Ta3Cu (Pm-3n)

This crystal was modelled from Ta3Au (Pm-3n) by replacing Au by Cu.

Method
VASP relaxed the cell in r2SCAN, with PBE PAW potentials (Cu, Ta_pv), a 500 eV cutoff, Gaussian smearing of 0.1 eV. A copy was also relaxed with the machine-learned potential PET-OMAD-S and LDA (GPAW).

Computing times, on virtual CPUs of a shared Intel Xeon server
Method | k-points | One run
r2SCAN (VASP) | 7×7×7 | not given
LDA (GPAW) | 7×7×7 | 1.8 min on 2 CPUs
TM (VASP) | 7×7×7 | not given
PET-OMAD-S | n/a | under 1 s on 1 CPU
PBEsol+DMFT (w2dynamics) | 10×10×10 | not given
One run is the wall time to compute the 8-atom cell from scratch, at fixed geometry with those k-points, plus any analysis of its bands, orbitals and charges, which differs between methods. DMFT's k-points and times are for primitive cells, which can have fewer atoms, and one run covers its bands and all the iterations of its loop.

The thermal expansion is from quasi-harmonic theory to first order, for the perfect crystal. Against 74 measured crystals, r2SCAN's mean coefficient was typically 10% off, and one time in ten 30% or more. PBEsol's was no worse, at 9% and 21%. The phonons were computed in supercells, with k-meshes of their own and a smearing of 0.3 eV. The learned potential's expansion is only a rough guide: typically 10% off PBEsol's, and at times a third or more. A metal's electrons add a small part, which the learned potential leaves out. The heat capacity is that of harmonic phonons and any free electrons at the static lattice, with the work of expansion. Against 65 measured crystals, the heat capacity in r2SCAN or PBEsol was typically 1.5% off, and one time in ten 5% or more.

Structure
Cubic, Pm-3n (No. 223), with a = 5.103 Å
Ta 6c (0, 1/2, 1/4)
Cu 2a (0, 0, 0)

Properties
Method | Formation energy (eV/atom) | Volume per atom (Å³) | Mean linear thermal expansion coefficient at 300 K (10⁻⁶/K) | Heat capacity at constant pressure at 300 K (J/(K·mol of atoms))
r2SCAN | 0.127 | 16.61 | 8.06 | 25.3
PET-OMAD-S | n/a | 16.30 | 7.92 | 24.5
LDA | 0.110 | 15.86 | n/a | n/a

It has no band gap in r2SCAN, and the states at the Fermi level are mainly Ta d. Dynamical mean-field theory (PBEsol+DMFT in w2dynamics; U = 9.4 eV and J = 0.98 eV on Cu d) describes the paramagnet at 600 K. Such results depend on U and J. The paramagnet is a Fermi liquid. It has a mass enhancement of 1.0 and no large unscreened d moment.

Stability
At 0 K, r2SCAN finds no imaginary vibration at the zone centre. In r2SCAN it is unstable against its elements.